Relaxed structures: SnGeSi

In SnGeSi, one Si atom in 12 (site 2 of 4) was replaced by B or P. All runs used one cell of 36 atoms, in which the atoms and the lattice relaxed.

B substituting for Si (site 2 of 4) in SnGeSi (P3m1), 1 in 12, relaxed in PBEsol (VASP):
{"group": "P31m", "cell": {"a": 7.087, "c": 20.525}, "sites": [["B", "1a", 0, 0, 0.6583], ["Ge", "1a", 0, 0, 0.1907], ["Ge", "1a", 0, 0, 0.8458], ["Ge", "2b", "1/3", "2/3", 0.195], ["Ge", "2b", "1/3", "2/3", 0.8398], ["Ge", "3c", 0, 0.6722, 0.8021], ["Ge", "3c", 0, 0.6763, 0.4844], ["Si", "1a", 0, 0, 0.9627], ["Si", "2b", "1/3", "2/3", 0.6584], ["Si", "2b", "1/3", "2/3", 0.9577], ["Si", "3c", 0, 0.6709, 0.3681], ["Si", "3c", 0, 0.703, 0.6841], ["Sn", "1a", 0, 0, 0.3188], ["Sn", "1a", 0, 0, 0.5448], ["Sn", "2b", "1/3", "2/3", 0.3235], ["Sn", "2b", "1/3", "2/3", 0.5319], ["Sn", "3c", 0, 0.6631, 0.1435], ["Sn", "3c", 0, 0.6632, 0.0065]]}

P substituting for Si (site 2 of 4) in SnGeSi (P3m1), 1 in 12, spin-polarized, relaxed in PBEsol (VASP):
{"group": "P31m", "cell": {"a": 7.185, "c": 20.467}, "sites": [["Ge", "1a", 0, 0, 0.191], ["Ge", "1a", 0, 0, 0.8443], ["Ge", "2b", "1/3", "2/3", 0.1926], ["Ge", "2b", "1/3", "2/3", 0.8419], ["Ge", "3c", 0, 0.6652, 0.4833], ["Ge", "3c", 0, 0.669, 0.8062], ["P", "1a", 0, 0, 0.658], ["Si", "1a", 0, 0, 0.9624], ["Si", "2b", "1/3", "2/3", 0.6583], ["Si", "2b", "1/3", "2/3", 0.9605], ["Si", "3c", 0, 0.6671, 0.6884], ["Si", "3c", 0, 0.6684, 0.3661], ["Sn", "1a", 0, 0, 0.3194], ["Sn", "1a", 0, 0, 0.5316], ["Sn", "2b", "1/3", "2/3", 0.3212], ["Sn", "2b", "1/3", "2/3", 0.5322], ["Sn", "3c", 0, 0.6653, 0.0058], ["Sn", "3c", 0, 0.6654, 0.1437]]}
